Crystal record: Ti2CrN (R-3m)

This crystal was built from Zr2InN (R-3m) by replacing In by Cr, then replacing Zr by Ti.

The geometry is from r2SCAN (our DFT code, 500 eV cutoff) under symmetry constraints. Values from the hybrid HSE06 (our DFT code) and PBEsol (our DFT code) follow a separate relaxation.

Computing times, on virtual CPUs of a shared AMD EPYC server
Method | k-points | One run
r2SCAN (our DFT code) | 13×13×13 | 93 s on 1 CPU
PBEsol (our DFT code) | 13×13×13 | 45 s on 1 CPU
r2SCAN (our DFT code, second run) | 13×13×13 | 55 s on 1 CPU
r2SCAN-L (VASP) | 13×13×13 | not given
HSE06 (our DFT code) | 11×11×11 | 33 s on 12 CPUs
RPA@PBEsol (VASP) | n/a | not given
PBEsol+DMFT (w2dynamics) | 16×16×16 | not given
One run is the wall time to compute the 4-atom cell from scratch, at fixed geometry with those k-points, plus any analysis of its bands, orbitals and charges, which differs between methods. The RPA's time for a cell covers about twenty starts of its program, on the primitive cell and several k-meshes, which count as one run. DMFT's k-points and times are for primitive cells, which can have fewer atoms, and one run covers its bands and all the iterations of its loop.

A machine-learned potential finds that this structure, once disturbed, distorts and gains at least 23 meV per atom. r2SCAN tends to overstate a metal's moments. The Fermi velocity is from interpolated bands, which at times puts it 10 to 20% too low. HSE06 tends to make a metal's bands too wide and its moments too large, so a GGA is often nearer to measurement. The density of states is a broadened average over interpolated bands, and can be 20% or more from the value at the Fermi level itself. Bulk Ti2CrN was computed with parallel spins. At its relaxed geometry under PBEsol, one antiparallel start ends within 15 meV per magnetic atom, so the true order is left open. That test may not hold for r2SCAN, which finds much larger moments.

data_Ti2CrN
_symmetry_space_group_name_H-M 'R-3m'
_symmetry_Int_Tables_number 166
_cell_length_a 2.926
_cell_length_b 2.926
_cell_length_c 20.622
_cell_angle_alpha 90
_cell_angle_beta 90
_cell_angle_gamma 120
loop_
_atom_site_label
_atom_site_fract_x
_atom_site_fract_y
_atom_site_fract_z
N1 0 0 0.5
Ti1 0 0 0.2255
Cr1 0 0 0

At 0 K, r2SCAN finds no imaginary vibration at the zone centre, though PBEsol finds almost no stiffness against one strain. The RPA's numerical error is about 5 meV per atom in a crystal with a clear gap and 15 in one without (40 in a magnetic metal), or at times three times that, so it doesn't resolve smaller differences. Its formation energies count from magnetic elements whose own energies can be 0.1 to 0.2 eV per atom off. In RPA@PBEsol (VASP), at the r2SCAN geometry and so with some strain energy, this crystal's formation energy from the elements is −0.768 eV/atom.

Property | r2SCAN | HSE06 | PBEsol
Formation energy (eV/atom) | −0.847 | n/a | −0.837
Spin moment per atom (μB) | 0.50 | 1.06 | 0.25
Volume per atom (Å³) | 12.74 | n/a | 11.87
Density of states at E_F (states/eV per atom) | 0.73 | 0.41 | 0.87
Highest phonon at Γ (cm⁻¹) | 567 | n/a | 591
Mean Fermi velocity (10⁵ m/s) | 2.8 | n/a | 2.5

It has no band gap in r2SCAN, and the states at the Fermi level are mainly Ti d and Cr d. It has none in HSE06 either. Dynamical mean-field theory (PBEsol+DMFT in w2dynamics; U = 5.7 eV and J = 0.7 eV on Cr d; U = 4.6 eV and J = 0.57 eV on Ti d; a static U of 6 eV on N p) describes the paramagnet at 600 K. Such results depend on U and J, and some true Mott insulators stay metals. The paramagnet is a bad metal, in which d electrons of Cr scatter too strongly to form quasiparticles, so it has no mass enhancement. It has unscreened d moments of up to 3.4 μB.